Relaxed structures: BiVO4

In BiVO4, one V atom in 6 was replaced by As, Y or Re. All runs used one cell of 36 atoms, in which the atoms and the lattice relaxed.

As substituting for V in BiVO4 (I41/amd), 1 in 6, relaxed in r2SCAN:
{"group": "I-4m2", "cell": {"a": 7.3, "c": 19.326}, "sites": [["As", "2a", 0, 0, 0], ["Bi", "2b", 0, 0, 0.5], ["Bi", "2d", 0, 0.5, 0.75], ["Bi", "4e", 0, 0, 0.167], ["Bi", "4f", 0, 0.5, 0.0824], ["O", "8i", 0, 0.177, 0.0568], ["O", "8i", 0, 0.1815, 0.3905], ["O", "8i", 0, 0.1817, 0.7218], ["O", "8i", 0, 0.3187, 0.86], ["O", "8i", 0, 0.3194, 0.5272], ["O", "8i", 0, 0.3197, 0.1931], ["V", "2c", 0, 0.5, 0.25], ["V", "4e", 0, 0, 0.3341], ["V", "4f", 0, 0.5, 0.5838]]}

As substituting for V in BiVO4 (I41/amd), 1 in 6, relaxed in PBEsol:
{"group": "I-4m2", "cell": {"a": 7.302, "c": 19.227}, "sites": [["As", "2d", 0, 0.5, 0.75], ["Bi", "2b", 0, 0, 0.5], ["Bi", "2c", 0, 0.5, 0.25], ["Bi", "4e", 0, 0, 0.1676], ["Bi", "4f", 0, 0.5, 0.5826], ["O", "8i", 0, 0.1802, 0.9427], ["O", "8i", 0, 0.1806, 0.277], ["O", "8i", 0, 0.1814, 0.6096], ["O", "8i", 0, 0.3183, 0.4719], ["O", "8i", 0, 0.3183, 0.1408], ["O", "8i", 0, 0.3226, 0.8078], ["V", "2a", 0, 0, 0], ["V", "4e", 0, 0, 0.3339], ["V", "4f", 0, 0.5, 0.0842]]}

Y substituting for V in BiVO4 (I41/amd), 1 in 6, relaxed in r2SCAN:
36
Lattice="-7.219 0.0407 0.0306 0.0407 -7.219 -0.0306 3.5476 3.6307 9.9814" pbc="T T T"
Bi -7.141 -7.172 0.016
V -3.551 -3.613 0.058
O -4.908 -0.001 0.53
O -2.276 0.058 0.61
O -4.93 -3.623 1.115
O -2.281 -3.635 1.239
Bi 0.021 -3.8 1.642
O 0.009 -1.588 1.669
V -3.611 0.019 1.661
O 0.016 -5.914 1.991
O -3.585 -5.917 2.782
O -3.503 -1.303 2.758
Bi -3.612 -3.57 3.336
Y -0.353 -0.312 3.336
O 1.261 -3.584 3.86
O -1.344 -3.461 3.914
O 1.264 0.017 4.651
V -0.022 -3.569 5.011
Bi -3.841 0.062 5.03
O -1.629 0.05 5.003
O -3.676 -2.239 5.433
O -3.665 -4.889 5.557
O -0.042 -4.866 6.142
O 0.017 -2.235 6.062
V -3.654 -3.51 6.614
Bi -0.034 0.079 6.656
O 2.489 -0.095 7.022
O -2.079 -0.022 7.643
O -2.305 -3.404 7.651
O 2.246 -3.447 7.656
Bi -0.005 -3.552 8.311
V -3.573 0.14 8.342
O 0.1 -1.302 8.967
O 0.102 1.367 9.002
O -3.735 1.634 9.041
O -3.766 -1.018 9.631

Y substituting for V in BiVO4 (I41/amd), 1 in 6, relaxed in PBEsol:
36
Lattice="-7.2304 0.0259 0.0164 0.0259 -7.2304 -0.0164 3.5799 3.6247 9.8951" pbc="T T T"
V -3.57 -3.619 0.054
O -4.923 0.006 0.509
O -2.292 0.046 0.58
O -4.938 -3.636 1.12
O -2.294 -3.634 1.225
V -3.626 0.017 1.637
Bi 0.005 -3.79 1.658
O -0.005 -1.58 1.669
O -0.007 -5.912 1.981
O -3.548 -1.3 2.744
O -3.607 -5.925 2.767
Bi -3.625 -3.597 3.307
Y -0.314 -0.285 3.307
O 1.277 -3.605 3.831
O -1.329 -3.519 3.87
O 1.29 -0.005 4.617
O -1.608 0.023 4.946
V -0.011 -3.597 4.977
Bi -3.818 0.033 4.956
O -3.663 -2.266 5.39
O -3.664 -4.909 5.494
O 0.018 -2.264 6.034
O -0.022 -4.895 6.106
V -3.647 -3.542 6.56
Bi 0.002 0.049 6.617
O 2.494 -0.094 6.969
O 2.266 -3.466 7.624
O -2.302 -3.447 7.609
O -2.072 -0.043 7.554
Bi -0.002 -3.58 8.246
V -3.563 0.115 8.263
O 0.112 -1.312 8.869
O 0.104 1.351 8.9
O -3.722 1.606 8.972
O -3.747 -1.058 9.541
Bi -3.604 -3.549 9.892

Re substituting for V in BiVO4 (I41/amd), 1 in 6, spin-polarized, relaxed in r2SCAN:
{"group": "I-4m2", "cell": {"a": 7.31, "c": 19.542}, "sites": [["Bi", "2b", 0, 0, 0.5], ["Bi", "2c", 0, 0.5, 0.25], ["Bi", "4e", 0, 0, 0.1648], ["Bi", "4f", 0, 0.5, 0.579], ["O", "8i", 0, 0.1803, 0.944], ["O", "8i", 0, 0.1804, 0.2777], ["O", "8i", 0, 0.1808, 0.6099], ["O", "8i", 0, 0.3187, 0.1405], ["O", "8i", 0, 0.3189, 0.8141], ["O", "8i", 0, 0.319, 0.4712], ["Re", "2d", 0, 0.5, 0.75], ["V", "2a", 0, 0, 0], ["V", "4e", 0, 0, 0.3341], ["V", "4f", 0, 0.5, 0.0849]]}

Re substituting for V in BiVO4 (I41/amd), 1 in 6, spin-polarized, relaxed in PBEsol:
{"group": "I-4m2", "cell": {"a": 7.309, "c": 19.444}, "sites": [["Bi", "2b", 0, 0, 0.5], ["Bi", "2c", 0, 0.5, 0.25], ["Bi", "4e", 0, 0, 0.1653], ["Bi", "4f", 0, 0.5, 0.5775], ["O", "8i", 0, 0.1803, 0.2774], ["O", "8i", 0, 0.1806, 0.9436], ["O", "8i", 0, 0.181, 0.6094], ["O", "8i", 0, 0.3186, 0.141], ["O", "8i", 0, 0.3188, 0.8136], ["O", "8i", 0, 0.3194, 0.4717], ["Re", "2d", 0, 0.5, 0.75], ["V", "2a", 0, 0, 0], ["V", "4e", 0, 0, 0.3342], ["V", "4f", 0, 0.5, 0.0852]]}
